Relaxed structures: Mg4GeSiO8

One point defect at a time was put into Mg4GeSiO8: O vacancy (site 2 of 4); Mg vacancy (site 2 of 2); Si-on-Mg antisite (site 2 of 2). The perfect cell has 28 atoms. Its lattice was held, and the atoms relaxed.

A neutral O vacancy (site 2 of 4) in Mg4GeSiO8 (P3m1), 28-atom cell, relaxed in PBEsol (VASP):
27
Lattice="5.9684 0 0 -2.9842 5.1688 0 0 0 9.7419" pbc="T T T"
Si 3.085 1.665 0.383
O 1.668 0.98 1.072
O 2.97 3.234 1.072
O -0.03 3.463 1.431
Mg 1.486 2.588 2.418
Mg 2.894 0.033 2.47
Mg 4.402 2.646 2.47
O 2.958 1.738 3.588
O -0.029 1.876 3.717
O 1.345 4.256 3.717
O -1.391 4.249 3.757
Ge -0.003 3.448 4.571
Mg 5.949 0.011 4.842
Si 2.976 1.728 5.224
O 1.682 0.973 5.948
O 4.28 0.975 5.939
O 2.983 3.225 5.948
O 0.009 3.441 6.3
Mg 3 0.021 7.328
Mg 1.521 2.568 7.328
Mg 4.466 2.56 7.328
O 2.979 1.726 8.457
O 0.01 1.843 8.611
O -1.33 4.214 8.583
O 1.393 4.238 8.611
Ge 0.032 3.427 9.444
Mg -2.858 5.096 9.624

A neutral Mg vacancy (site 2 of 2) in Mg4GeSiO8 (P3m1), 28-atom cell, spin-polarized, relaxed in PBEsol (VASP):
27
Lattice="5.9684 0 0 -2.9842 5.1688 0 0 0 9.7419" pbc="T T T"
Si 2.984 1.723 0.301
O 1.734 1.001 1.107
O 4.234 1.001 1.107
O 2.984 3.166 1.107
O 0 3.446 1.469
Mg 2.984 0.021 2.465
Mg 1.51 2.574 2.465
Mg 4.458 2.574 2.465
O 2.984 1.723 3.59
O 0 1.862 3.74
O -1.372 4.238 3.74
O 1.372 4.238 3.74
Ge 0 3.446 4.563
Mg 0 0 4.831
Si 2.984 1.723 5.219
O 1.686 0.974 5.941
O 4.282 0.974 5.941
O 2.984 3.222 5.941
O 0 3.446 6.289
Mg 2.984 0.023 7.3
Mg 1.512 2.573 7.3
Mg 4.456 2.573 7.3
O 2.984 1.723 8.422
O 0 1.935 8.569
O -1.309 4.201 8.569
O 1.309 4.201 8.569
Ge 0 3.446 9.5

A neutral Si-on-Mg antisite (site 2 of 2) in Mg4GeSiO8 (P3m1), 28-atom cell, relaxed in PBEsol (VASP):
28
Lattice="5.9684 0 0 -2.9842 5.1688 0 0 0 9.7419" pbc="T T T"
Si 2.967 1.728 0.362
O 4.318 0.948 1.005
O 1.764 0.966 1.166
O 3.025 3.151 1.166
O 0.008 3.437 1.422
Mg 2.977 0.001 2.473
Mg 1.531 2.557 2.455
Mg 4.468 2.583 2.473
O 3.012 1.702 3.6
O 0.015 1.847 3.725
O 1.388 4.226 3.725
O -1.352 4.222 3.756
Ge 0.028 3.425 4.567
Mg -2.972 5.157 4.832
Si 2.983 1.719 5.225
O 1.679 0.977 5.946
O 2.973 3.22 5.946
O 4.277 0.972 5.96
O 0.021 3.429 6.29
Mg 2.96 0.02 7.291
Mg 1.5 2.575 7.33
Mg 4.443 2.588 7.291
O 2.958 1.733 8.47
O -1.349 4.22 8.476
O -0.05 1.877 8.616
O 1.329 4.267 8.616
Ge -0.082 3.488 9.44
Si 5.739 0.128 9.704
